Orthorhombic Sm4Co2Cd3P6 from first principles

The starting structure is that of Li2Ba4Cd3P6 (Cmcm), with Ba replaced by Sm, and Li replaced by Co.

VASP relaxed the atoms and the lattice in PBE, with PBE PAW potentials (P, Co, Cd, Sm_3), a 520 eV cutoff, Gaussian smearing of 0.1 eV and 7×7×2 k-points along the computed cell's own vectors. The spins are collinear and spin–orbit coupling is left out, so no moment has an orbital part. An atom's moment is the part within a sphere round it, so the atoms' moments needn't add up to the cell's. In a test, such moments on V to Ni lay typically 0.2 to 0.4 μB from measured ordered moments. In a test, a search of spin orders like the one below ended with antiparallel spins for three in four known antiferromagnets, and with parallel ones for seven in eight ferromagnets.

Computing times, on virtual CPUs of a shared server
Method | k-points | Work | Runs | Total CPU time
PBE (VASP) | 7×7×2 | 1 cell of 30 atoms, relaxed | 6 | 40 h
A total includes any relaxation, mostly from another method's geometry, and further runs for band edges, spin states, other properties or references, whose cells and meshes can differ.

A machine-learned potential finds that the relaxed structure, once disturbed, distorts and gains about 19 meV per atom or more. The atoms moved far, or the cell changed much in shape, as it relaxed. So its bonds may not be those of the starting structure. The 4f electrons of Sm are frozen in the core, as in Sm³⁺, so no computed moment includes theirs. By Hund's rules the free ion has 0.71 μB, from spin and orbit together, and a crystal's field can lower that. The PBE formation energy is against the pure elements, each relaxed by the same method, and has no fitted corrections. In a test on known compounds, such values lay typically 0.05 eV per atom from measured enthalpies, and over 0.18 in one case of ten. It doesn't show whether the crystal is stable against other compounds.

Net spin moment of the 30-atom cell, without the 4f electrons of Sm: PBE gives 0.00 μB
Formation energy: PBE gives −0.736 eV/atom
Volume: PBE gives 20.52 Å³ per atom

In PBE the state given has antiparallel spins that cancel, and no gap or one of under 0.1 eV. Its spins started with sizes of 2.5 μB on Co. The crystal was first relaxed from a start with parallel spins, and two other patterns of signs were then tried at that geometry. The lower lay 3 meV per atom of Co below the first state, so it was relaxed in its turn and is the one given. The first had parallel spins, with a net moment of 2.79 μB for this cell. So small a difference leaves the true order open. The relaxation kept the symmetry of the atoms and their starting spins. Any distortions of under 0.02 Å were then averaged out.

The crystal is orthorhombic (Cmcm). Its 30-atom cell in extended XYZ format, in Å:
30
Lattice="-4.0002 0 0 -2.0001 10.1526 0 0 0 -15.1614" pbc="T T T"
P -4 4.738 -1.74
P -2 5.414 -13.422
P -4 4.738 -5.841
P -2 5.414 -9.321
P -4 8.582 -0.172
P -2 1.571 -14.989
P -4 8.582 -7.409
P -2 1.571 -7.753
P -2 1.093 -3.79
P -4 9.06 -11.371
P -2 8.141 -3.79
P -4 2.012 -11.371
Co -4 2.244 -3.79
Co -2 7.909 -11.371
Co -4 9.068 -3.79
Co -2 1.085 -11.371
Cd -2 3.13 -1.975
Cd -4 7.022 -13.187
Cd -2 3.13 -5.606
Cd -4 7.022 -9.555
Cd -4 6.297 -3.79
Cd -2 3.855 -11.371
Sm -4 0.21 -1.762
Sm -2 9.943 -13.399
Sm -4 0.21 -5.819
Sm -2 9.943 -9.343
Sm -4 3.47 -8.528
Sm -2 6.683 -6.633
Sm -4 3.47 -14.214
Sm -2 6.683 -0.948

Spin moments in μB, without the 4f electrons of Sm, in the same order of atoms:
PBE: 0.00 0.00 0.00 0.00 0.00 0.00 0.00 0.00 0.04 −0.04 0.01 −0.01 0.64 −0.64 0.74 −0.74 0.00 0.00 0.00 0.00 0.00 0.00 −0.02 0.02 −0.02 0.02 0.00 0.00 0.00 0.00